Relaxed structures: Nb2CN

A uniaxial stress strained Nb2CN along [010]. Positive strain is tensile. Indices refer to the conventional cell of the ordered crystal (Pmmm). On the cubic axes of the simpler crystal in which C and N aren't told apart, [010] is of the type <110>. The atoms and the rest of the lattice relaxed, so that the only stress is the imposed one.

Nb2CN (Pmmm), unstable to distortion according to a learned potential, relaxed in PBE (VASP):
{"group": "Pmmm", "cell": {"a": 3.139, "b": 6.311, "c": 8.925}, "sites": [["C", "2n", 0, 0.2505, 0.5], ["C", "2s", 0.5, 0, 0.2502], ["N", "2m", 0, 0.2506, 0], ["N", "2t", 0.5, 0.5, 0.2494], ["Nb", "1b", 0.5, 0, 0], ["Nb", "1d", 0.5, 0, 0.5], ["Nb", "1f", 0.5, 0.5, 0], ["Nb", "1h", 0.5, 0.5, 0.5], ["Nb", "4u", 0, 0.2399, 0.2535]]}

Nb2CN (Pmmm), +0.75% uniaxial strain along [010], relaxed in PBE (VASP):
{"group": "Pmmm", "cell": {"a": 3.13, "b": 6.358, "c": 8.918}, "sites": [["C", "2n", 0, 0.2504, 0.5], ["C", "2s", 0.5, 0, 0.2502], ["N", "2m", 0, 0.2507, 0], ["N", "2t", 0.5, 0.5, 0.2494], ["Nb", "1b", 0.5, 0, 0], ["Nb", "1d", 0.5, 0, 0.5], ["Nb", "1f", 0.5, 0.5, 0], ["Nb", "1h", 0.5, 0.5, 0.5], ["Nb", "4u", 0, 0.2391, 0.2533]]}

Nb2CN (Pmmm), +1.5% uniaxial strain along [010], relaxed in PBE (VASP):
{"group": "Pmmm", "cell": {"a": 3.121, "b": 6.406, "c": 8.91}, "sites": [["C", "2n", 0, 0.2503, 0.5], ["C", "2s", 0.5, 0, 0.2502], ["N", "2m", 0, 0.2507, 0], ["N", "2t", 0.5, 0.5, 0.2493], ["Nb", "1b", 0.5, 0, 0], ["Nb", "1d", 0.5, 0, 0.5], ["Nb", "1f", 0.5, 0.5, 0], ["Nb", "1h", 0.5, 0.5, 0.5], ["Nb", "4u", 0, 0.2384, 0.2532]]}

Nb2CN (Pmmm), +2.25% uniaxial strain along [010], relaxed in PBE (VASP):
{"group": "Pmmm", "cell": {"a": 3.112, "b": 6.453, "c": 8.901}, "sites": [["C", "2n", 0, 0.2502, 0.5], ["C", "2s", 0.5, 0, 0.2503], ["N", "2m", 0, 0.2507, 0], ["N", "2t", 0.5, 0.5, 0.2493], ["Nb", "1b", 0.5, 0, 0], ["Nb", "1d", 0.5, 0, 0.5], ["Nb", "1f", 0.5, 0.5, 0], ["Nb", "1h", 0.5, 0.5, 0.5], ["Nb", "4u", 0, 0.2377, 0.2531]]}

Nb2CN (Pmmm), +2.25% uniaxial strain along [010], other dimensions held, relaxed in PBE (VASP):
{"group": "Pmmm", "cell": {"a": 3.139, "b": 6.453, "c": 8.925}, "sites": [["C", "2n", 0, 0.2503, 0.5], ["C", "2s", 0.5, 0, 0.2503], ["N", "2m", 0, 0.2508, 0], ["N", "2t", 0.5, 0.5, 0.2492], ["Nb", "1b", 0.5, 0, 0], ["Nb", "1d", 0.5, 0, 0.5], ["Nb", "1f", 0.5, 0.5, 0], ["Nb", "1h", 0.5, 0.5, 0.5], ["Nb", "4u", 0, 0.2373, 0.2533]]}
